Relaxed structures: MgSiO3

In MgSiO3, a fraction x of the Si atoms was replaced by Ge. Every composition used one cell of 10 atoms with 2 of these sites, and the atoms and the lattice relaxed.

MgSiO3 (R-3), relaxed in LDA (VASP):
{"group": "R-3", "cell": {"a": 4.713, "c": 13.433}, "sites": [["Mg", "6c", 0, 0, 0.3593], ["O", "18f", 0.0123, 0.6316, 0.4258], ["Si", "6c", 0, 0, 0.1574]]}

Mg2SiGeO6 (R3), relaxed in LDA (VASP):
{"group": "R3", "cell": {"a": 4.821, "c": 13.488}, "sites": [["Ge", "3a", 0, 0, 0.8461], ["Mg", "3a", 0, 0, 0.3604], ["Mg", "3a", 0, 0, 0.6426], ["O", "9b", 0.0015, 0.6254, 0.4231], ["O", "9b", 0.0473, 0.3636, 0.9086], ["Si", "3a", 0, 0, 0.1559]]}

MgGeO3 (R-3), relaxed in LDA (VASP):
{"group": "R-3", "cell": {"a": 4.919, "c": 13.605}, "sites": [["Ge", "6c", 0, 0, 0.153], ["Mg", "6c", 0, 0, 0.3582], ["O", "18f", 0.019, 0.3761, 0.4219]]}
